Relaxed structures: Ti2CN

Films of Ti2CN with (11-20) faces were cut to different thicknesses. Each has the bulk's composition, and bare surfaces. Indices refer to the conventional cell of the ordered crystal (R-3m). On the cubic axes of the simpler crystal in which C and N aren't told apart, (11-20) is of the type {110}. The in-plane lattice was held at the bulk's, and all atoms relaxed.

The (11-20) surface of Ti2CN (R-3m), 4.5 Å film, relaxed in PBE (VASP):
12
Lattice="5.2646 -0.0001 0 -1.7455 4.952 0 0 0 16.0299" pbc="T T F"
C -0.873 2.476 6.435
N 2.632 0 6.56
Ti 0.933 1.214 6.632
Ti 2.586 3.738 6.632
C 0 0 8.015
Ti 3.527 1.254 8.015
N 1.76 2.476 8.015
Ti -0.007 3.698 8.015
Ti 0.933 1.214 9.398
Ti 2.586 3.738 9.398
N 2.632 0 9.47
C -0.873 2.476 9.595

The (11-20) surface of Ti2CN (R-3m), 6.1 Å film, relaxed in PBE (VASP):
16
Lattice="5.2646 -0.0001 0 -1.7455 4.952 0 0 0 17.5448" pbc="T T F"
C -0.873 2.476 6.48
N 2.632 0 6.579
Ti 0.919 1.229 6.675
Ti 2.601 3.723 6.675
Ti 3.525 1.248 7.898
Ti -0.006 3.704 7.898
C 0 0 7.961
N 1.76 2.476 7.958
N 2.632 0 9.587
Ti 0.867 1.228 9.646
C -0.873 2.476 9.584
Ti 2.652 3.724 9.646
Ti 3.473 1.247 10.869
Ti 0.046 3.705 10.869
N 1.76 2.476 10.966
C 0 0 11.065

The (11-20) surface of Ti2CN (R-3m), 7.6 Å film, relaxed in PBE (VASP):
20
Lattice="5.2646 -0.0001 0 -1.7455 4.952 0 0 0 19.0598" pbc="T T F"
C -0.873 2.476 6.47
N 2.632 0 6.584
Ti 0.928 1.221 6.66
Ti 2.591 3.731 6.66
C 0 0 7.971
Ti 3.531 1.256 7.957
N 1.76 2.476 7.975
Ti -0.012 3.696 7.957
N 2.632 0 9.53
Ti 0.879 1.234 9.53
C -0.873 2.476 9.53
Ti 2.64 3.718 9.53
C 0 0 11.089
Ti 3.531 1.256 11.103
N 1.76 2.476 11.085
Ti -0.012 3.696 11.103
Ti 0.928 1.221 12.4
Ti 2.591 3.731 12.4
N 2.632 0 12.476
C -0.873 2.476 12.59

The (11-20) surface of Ti2CN (R-3m), 9.1 Å film, relaxed in PBE (VASP):
24
Lattice="5.2646 -0.0001 0 -1.7455 4.952 0 0 0 20.5747" pbc="T T F"
C -0.873 2.476 6.465
N 2.632 0 6.586
Ti 0.925 1.223 6.645
Ti 2.594 3.729 6.645
Ti 3.53 1.258 7.94
Ti -0.011 3.694 7.94
C 0 0 7.969
N 1.76 2.476 7.964
N 2.632 0 9.548
C -0.873 2.476 9.532
Ti 0.873 1.231 9.563
Ti 2.647 3.721 9.563
C 0 0 11.042
Ti 3.519 1.245 11.012
N 1.76 2.476 11.027
Ti 0 3.707 11.012
N 2.632 0 12.611
Ti 0.862 1.218 12.634
C -0.873 2.476 12.606
Ti 2.657 3.734 12.634
Ti 3.467 1.253 13.929
Ti 0.052 3.699 13.929
N 1.76 2.476 13.989
C 0 0 14.11
